PbGe2Si2 (Imm2)

This crystal was modelled from SnGe2Si2 (Imm2; itself made from Ge by substitution) by replacing Sn by Pb.

Method
Structure relaxed by r2SCAN in our DFT code. Relaxed separately: PBEsol (our DFT code), the machine-learned potential PET-OMAD-S and the hybrid HISS (our DFT code).

Computing times, on virtual CPUs of a shared AMD EPYC server
Method | k-points | One run
r2SCAN (our DFT code) | 8×8×8 | 3.9 min on 1 CPU
PBEsol (our DFT code) | 8×8×8 | 2.2 min on 1 CPU
r2SCAN+SOC (our DFT code) | 8×8×8 | 2.5 min on 4 CPUs
r2SCAN-L (VASP) | 8×8×8 | not given
HISS (our DFT code) | 8×8×8 | 2.3 min on 16 CPUs
HSE06 (our DFT code) | 8×8×8 | 2.1 min on 16 CPUs
PET-OMAD-S | n/a | under 1 s on 1 CPU
One run is the wall time to compute the 10-atom cell from scratch, at fixed geometry with those k-points, plus any analysis of its bands, orbitals and charges, which differs between methods.

HISS is a doubly range-separated hybrid on PBE, with exact exchange only at middle range. The density of states is a broadened average over interpolated bands, and can be 20% or more from the value at the Fermi level itself.

Structure
The crystal is orthorhombic (Imm2). Its primitive cell in extended XYZ format, in Å:
10
Lattice="0 -4.1023 0 -4.0988 0 0 2.0494 -2.0511 -14.7136" pbc="T T T"
Si 0 -4.102 -0.136
Si -2.049 -4.102 -1.424
Si 0 -2.051 -4.106
Si -2.049 -4.102 -13.579
Ge -2.049 -2.051 -2.773
Ge -2.049 -4.102 -7.449
Ge -2.049 -2.051 -8.839
Ge 0 -2.051 -10.23
Pb 0 -4.102 -5.745
Pb 0 -4.102 -11.931

Properties
Property | r2SCAN | PBEsol | PET-OMAD-S | HISS
Formation energy (eV/atom) | 0.204 | 0.218 | 0.206 | n/a
Volume per atom (Å³) | 24.74 | 24.62 | 24.64 | 24.20
Bulk modulus (GPa) | n/a | 62 | 59 | n/a
Density of states at E_F (states/eV per atom) | 0.04 | 0.09 | n/a | n/a
Shear modulus (GPa) | n/a | 35 | 27 | n/a
Debye temperature from elasticity (K) | n/a | 285 | 252 | n/a
Highest phonon at Γ (cm⁻¹) | 435 | 428 | 436 | n/a

It has no band gap in r2SCAN.

Stability
At 0 K, r2SCAN finds no imaginary vibration at the zone centre. In r2SCAN it is unstable against its elements.